Relaxed structures: HgGa2Te4

In HgGa2Te4, one Ga atom in 10 (site 1 of 2) was replaced by Zn, Ge or Cd. All runs used one cell of 35 atoms, in which the atoms and the lattice relaxed.

Zn substituting for Ga (site 1 of 2) in HgGa2Te4 (I-4), 1 in 10, relaxed in PBEsol (GPAW):
{"group": "I-4", "cell": {"a": 13.562, "c": 11.809}, "sites": [["Ga", "2d", 0, 0.5, 0.75], ["Ga", "8g", 0.0983, 0.201, 0.2507], ["Ga", "8g", 0.1005, 0.7008, 0.0001], ["Hg", "2a", 0, 0, 0], ["Hg", "8g", 0.0996, 0.7025, 0.4982], ["Te", "8g", 0.038, 0.3599, 0.1396], ["Te", "8g", 0.0418, 0.8388, 0.8585], ["Te", "8g", 0.0578, 0.8625, 0.3595], ["Te", "8g", 0.0618, 0.3408, 0.6406], ["Te", "8g", 0.2393, 0.7594, 0.1411], ["Zn", "2b", 0, 0, 0.5]]}

Ge substituting for Ga (site 1 of 2) in HgGa2Te4 (I-4), 1 in 10, relaxed in PBEsol (GPAW):
{"group": "I-4", "cell": {"a": 13.647, "c": 11.808}, "sites": [["Ga", "2d", 0, 0.5, 0.75], ["Ga", "8g", 0.0996, 0.6998, 0], ["Ga", "8g", 0.1007, 0.2013, 0.2478], ["Ge", "2b", 0, 0, 0.5], ["Hg", "2a", 0, 0, 0], ["Hg", "8g", 0.1008, 0.6995, 0.5032], ["Te", "8g", 0.0391, 0.3589, 0.14], ["Te", "8g", 0.0427, 0.8389, 0.8593], ["Te", "8g", 0.0592, 0.8588, 0.3559], ["Te", "8g", 0.0622, 0.3421, 0.6416], ["Te", "8g", 0.2368, 0.7582, 0.1427]]}

Cd substituting for Ga (site 1 of 2) in HgGa2Te4 (I-4), 1 in 10, relaxed in PBEsol (GPAW):
{"group": "I-4", "cell": {"a": 13.61, "c": 11.863}, "sites": [["Cd", "2b", 0, 0, 0.5], ["Ga", "2d", 0, 0.5, 0.75], ["Ga", "8g", 0.0974, 0.2038, 0.2477], ["Ga", "8g", 0.1013, 0.7003, 0.9994], ["Hg", "2a", 0, 0, 0], ["Hg", "8g", 0.0972, 0.7026, 0.4991], ["Te", "8g", 0.0374, 0.3617, 0.1366], ["Te", "8g", 0.0444, 0.8395, 0.8595], ["Te", "8g", 0.0621, 0.856, 0.3501], ["Te", "8g", 0.0623, 0.3407, 0.6421], ["Te", "8g", 0.241, 0.7567, 0.1392]]}
